Relaxed structures: ScInN2

In ScInN2, a fraction x of the In atoms was replaced by Al. Every composition used one cell of 12 atoms with 3 of these sites, and the atoms and the lattice relaxed.

Sc3AlIn2N6 (Pmm2), relaxed in r2SCAN (VASP):
{"group": "Pmm2", "cell": {"a": 3.175, "b": 4.549, "c": 9.491}, "sites": [["Al", "1a", 0, 0, 0.0036], ["In", "1d", 0.5, 0.5, 0.4955], ["In", "1d", 0.5, 0.5, 0.8385], ["N", "1b", 0, 0.5, 0.0044], ["N", "1b", 0, 0.5, 0.3224], ["N", "1b", 0, 0.5, 0.6675], ["N", "1c", 0.5, 0, 0.1559], ["N", "1c", 0.5, 0, 0.5017], ["N", "1c", 0.5, 0, 0.8523], ["Sc", "1a", 0, 0, 0.3272], ["Sc", "1a", 0, 0, 0.672], ["Sc", "1d", 0.5, 0.5, 0.159]]}
